TiMnSe4 (P2/m)

The starting structure is a calculated one, made by putting other elements into a structure from the Materials Project or the Crystallography Open Database and relaxing it with the learned potential PET-OMat.

How was it computed?
The geometry is from rev-vdW-DF2 (VASP, 500 eV cutoff) under symmetry constraints. Single-point runs followed with the hybrid HSE06 (VASP) and MVS (VASP).

Computing times, on virtual CPUs of a shared Intel Xeon server
Method | k-points | One run
rev-vdW-DF2 (VASP) | 7×11×6 | not given
MVS (VASP) | 7×11×6 | not given
r2SCAN+rVV10 (VASP) | 7×11×6 | not given
HSE06 (VASP) | 6×10×6 | not given
PBEsol+DMFT (w2dynamics) | 10×6×6 | 11 min on 8 CPUs
One run is the wall time to compute the 6-atom cell from scratch, at fixed geometry with those k-points, plus any analysis of its bands, orbitals and charges, which differs between methods. HSE06 (VASP) takes its exact exchange from every second k-point along each axis. DMFT's k-points and times are for primitive cells, which can have fewer atoms, and one run covers its bands and all the iterations of its loop.

The formation energy's elemental references include antiferromagnetic fcc Mn. HSE06 tends to make a metal's bands too wide and its moments too large, so a GGA is often nearer to measurement. MVS is the meta-GGA “made very simple”, a forerunner of SCAN. The density of states is a broadened average over interpolated bands, and can be 20% or more from the value at the Fermi level itself. Bulk TiMnSe4 was computed with parallel spins. At its relaxed geometry under rev-vdW-DF2, one antiparallel start ends about 25 meV per magnetic atom higher, and no other order was tried.

Where are the atoms?
The crystal is monoclinic (P2/m). Its primitive cell in JSON:
{"lattice_angstrom": [[5.9428, 0.0, -0.0231], [0.0, 3.483, 0.0], [-0.0398, 0.0, 6.0016]], "species": ["Ti", "Mn", "Se", "Se", "Se", "Se"], "fractional": [[0.5, 0.5, 0.0], [0.0, 0.0, 0.0], [0.3247, 0.0, 0.7416], [0.6753, 0.0, 0.2584], [0.1577, 0.5, 0.2483], [0.8423, 0.5, 0.7517]]}

What does the calculation predict?
Formation energy (eV/atom): rev-vdW-DF2 gives −0.786
Spin moment per atom (μB): rev-vdW-DF2 gives 0.44, HSE06 gives 0.51, MVS gives 0.51
Volume per atom (Å³): rev-vdW-DF2 gives 20.70
Density of states at E_F (states/eV per atom): rev-vdW-DF2 gives 0.40, HSE06 gives 0.19, MVS gives 0.32

It has no band gap in rev-vdW-DF2, and the states at the Fermi level are mainly Mn d, Se p and Ti d. It has none in HSE06 either. Dynamical mean-field theory (PBEsol+DMFT in w2dynamics; U = 6 eV and J = 0.76 eV on Mn d; U = 3.7 eV and J = 0.57 eV on Ti d; a static U of 3 eV on Se p) describes the paramagnet at 600 K. Such results depend on U and J, and some true Mott insulators stay metals. The paramagnet is a metal whose carriers scatter strongly off the large moments of Mn, so no mass enhancement is given. It has unscreened d moments of up to 2.9 μB.